Relaxed structures: Ba2AuSb

Biaxial strain was applied to Ba2AuSb in the (001) plane. Positive strain is tensile. Indices refer to the conventional cell of the ordered crystal (Fm-3m). The atoms and the rest of the lattice relaxed, so that the only stress is the imposed one.

Ba2AuSb (Fm-3m), relaxed in rSCAN (GPAW):
{"group": "Fm-3m", "cell": {"a": 8.297}, "sites": [["Au", "4a", 0, 0, 0], ["Ba", "8c", 0.25, 0.25, 0.25], ["Sb", "4b", 0, 0, 0.5]]}

Ba2AuSb (Fm-3m), relaxed in TM (VASP):
{"group": "Fm-3m", "cell": {"a": 8.158}, "sites": [["Au", "4a", 0, 0, 0], ["Ba", "8c", 0.25, 0.25, 0.25], ["Sb", "4b", 0, 0, 0.5]]}

Ba2AuSb (Fm-3m), +1.5% biaxial strain in the (001) plane, relaxed in r2SCAN (VASP):
{"group": "I4/mmm", "cell": {"a": 5.932, "c": 8.206}, "sites": [["Au", "2a", 0, 0, 0], ["Ba", "4d", 0, 0.5, 0.25], ["Sb", "2b", 0, 0, 0.5]]}

Ba2AuSb (Fm-3m), +1.5% biaxial strain in the (001) plane, relaxed in PBEsol (Quantum ESPRESSO):
{"group": "I4/mmm", "cell": {"a": 5.826, "c": 8.043}, "sites": [["Au", "2a", 0, 0, 0], ["Ba", "4d", 0, 0.5, 0.25], ["Sb", "2b", 0, 0, 0.5]]}

Ba2AuSb (Fm-3m), +1.5% biaxial strain in the (001) plane, relaxed in LDA (GPAW):
{"group": "I4/mmm", "cell": {"a": 5.765, "c": 7.948}, "sites": [["Au", "2a", 0, 0, 0], ["Ba", "4d", 0, 0.5, 0.25], ["Sb", "2b", 0, 0, 0.5]]}

Ba2AuSb (Fm-3m), +1.5% biaxial strain in the (001) plane, relaxed in rSCAN (GPAW):
{"group": "I4/mmm", "cell": {"a": 5.955, "c": 8.239}, "sites": [["Au", "2a", 0, 0, 0], ["Ba", "4d", 0, 0.5, 0.25], ["Sb", "2b", 0, 0, 0.5]]}

Ba2AuSb (Fm-3m), +1.5% biaxial strain in the (001) plane, relaxed in TM (VASP):
{"group": "I4/mmm", "cell": {"a": 5.856, "c": 8.084}, "sites": [["Au", "2a", 0, 0, 0], ["Ba", "4d", 0, 0.5, 0.25], ["Sb", "2b", 0, 0, 0.5]]}

Ba2AuSb (Fm-3m), +3% biaxial strain in the (001) plane, relaxed in r2SCAN (VASP):
{"group": "I4/mmm", "cell": {"a": 6.02, "c": 8.155}, "sites": [["Au", "2a", 0, 0, 0], ["Ba", "4d", 0, 0.5, 0.25], ["Sb", "2b", 0, 0, 0.5]]}

Ba2AuSb (Fm-3m), +3% biaxial strain in the (001) plane, relaxed in PBEsol (Quantum ESPRESSO):
{"group": "I4/mmm", "cell": {"a": 5.912, "c": 7.978}, "sites": [["Au", "2a", 0, 0, 0], ["Ba", "4d", 0, 0.5, 0.25], ["Sb", "2b", 0, 0, 0.5]]}

Ba2AuSb (Fm-3m), +3% biaxial strain in the (001) plane, relaxed in LDA (GPAW):
{"group": "I4/mmm", "cell": {"a": 5.85, "c": 7.874}, "sites": [["Au", "2a", 0, 0, 0], ["Ba", "4d", 0, 0.5, 0.25], ["Sb", "2b", 0, 0, 0.5]]}

Ba2AuSb (Fm-3m), +3% biaxial strain in the (001) plane, relaxed in rSCAN (GPAW):
{"group": "I4/mmm", "cell": {"a": 6.043, "c": 8.189}, "sites": [["Au", "2a", 0, 0, 0], ["Ba", "4d", 0, 0.5, 0.25], ["Sb", "2b", 0, 0, 0.5]]}

Ba2AuSb (Fm-3m), +3% biaxial strain in the (001) plane, relaxed in TM (VASP):
{"group": "I4/mmm", "cell": {"a": 5.942, "c": 8.019}, "sites": [["Au", "2a", 0, 0, 0], ["Ba", "4d", 0, 0.5, 0.25], ["Sb", "2b", 0, 0, 0.5]]}

Ba2AuSb (Fm-3m), +4.5% biaxial strain in the (001) plane, relaxed in r2SCAN (VASP):
{"group": "I4/mmm", "cell": {"a": 6.107, "c": 8.113}, "sites": [["Au", "2a", 0, 0, 0], ["Ba", "4d", 0, 0.5, 0.25], ["Sb", "2b", 0, 0, 0.5]]}

Ba2AuSb (Fm-3m), +4.5% biaxial strain in the (001) plane, relaxed in PBEsol (Quantum ESPRESSO):
{"group": "I4/mmm", "cell": {"a": 5.998, "c": 7.922}, "sites": [["Au", "2a", 0, 0, 0], ["Ba", "4d", 0, 0.5, 0.25], ["Sb", "2b", 0, 0, 0.5]]}

Ba2AuSb (Fm-3m), +4.5% biaxial strain in the (001) plane, relaxed in LDA (GPAW):
{"group": "I4/mmm", "cell": {"a": 5.935, "c": 7.808}, "sites": [["Au", "2a", 0, 0, 0], ["Ba", "4d", 0, 0.5, 0.25], ["Sb", "2b", 0, 0, 0.5]]}

Ba2AuSb (Fm-3m), +4.5% biaxial strain in the (001) plane, relaxed in rSCAN (GPAW):
{"group": "I4/mmm", "cell": {"a": 6.131, "c": 8.149}, "sites": [["Au", "2a", 0, 0, 0], ["Ba", "4d", 0, 0.5, 0.25], ["Sb", "2b", 0, 0, 0.5]]}

Ba2AuSb (Fm-3m), +4.5% biaxial strain in the (001) plane, relaxed in TM (VASP):
{"group": "I4/mmm", "cell": {"a": 6.029, "c": 7.964}, "sites": [["Au", "2a", 0, 0, 0], ["Ba", "4d", 0, 0.5, 0.25], ["Sb", "2b", 0, 0, 0.5]]}

Ba2AuSb (Fm-3m), +4.5% biaxial strain in the (001) plane, other dimensions held, relaxed in r2SCAN (VASP):
{"group": "I4/mmm", "cell": {"a": 6.107, "c": 8.265}, "sites": [["Au", "2a", 0, 0, 0], ["Ba", "4d", 0, 0.5, 0.25], ["Sb", "2b", 0, 0, 0.5]]}

Ba2AuSb (Fm-3m), +4.5% biaxial strain in the (001) plane, other dimensions held, relaxed in PBEsol (Quantum ESPRESSO):
{"group": "I4/mmm", "cell": {"a": 5.998, "c": 8.118}, "sites": [["Au", "2a", 0, 0, 0], ["Ba", "4d", 0, 0.5, 0.25], ["Sb", "2b", 0, 0, 0.5]]}

Ba2AuSb (Fm-3m), +4.5% biaxial strain in the (001) plane, other dimensions held, relaxed in LDA (GPAW):
{"group": "I4/mmm", "cell": {"a": 5.935, "c": 8.032}, "sites": [["Au", "2a", 0, 0, 0], ["Ba", "4d", 0, 0.5, 0.25], ["Sb", "2b", 0, 0, 0.5]]}

Ba2AuSb (Fm-3m), +4.5% biaxial strain in the (001) plane, other dimensions held, relaxed in rSCAN (GPAW):
{"group": "I4/mmm", "cell": {"a": 6.131, "c": 8.297}, "sites": [["Au", "2a", 0, 0, 0], ["Ba", "4d", 0, 0.5, 0.25], ["Sb", "2b", 0, 0, 0.5]]}

Ba2AuSb (Fm-3m), +4.5% biaxial strain in the (001) plane, other dimensions held, relaxed in TM (VASP):
{"group": "I4/mmm", "cell": {"a": 6.029, "c": 8.159}, "sites": [["Au", "2a", 0, 0, 0], ["Ba", "4d", 0, 0.5, 0.25], ["Sb", "2b", 0, 0, 0.5]]}
